Relaxed structures: La4N2O3

In La4N2O3, every La atom was replaced by Sc, Y or Lu. Each began in the structure of La4N2O3, and the atoms and the lattice relaxed within its symmetry.

Y4N2O3 (C2/m), relaxed in PBEsol:
{"group": "C2/m", "cell": {"a": 11.187, "b": 3.397, "c": 8.677, "beta": 122.88}, "sites": [["N", "4i", 0.1302, 0.5, 0.3618], ["O", "2a", 0, 0, 0], ["O", "4i", 0.1927, 0, 0.8264], ["Y", "4i", 0.082, 0.5, 0.8828], ["Y", "4i", 0.2436, 0, 0.3336]]}
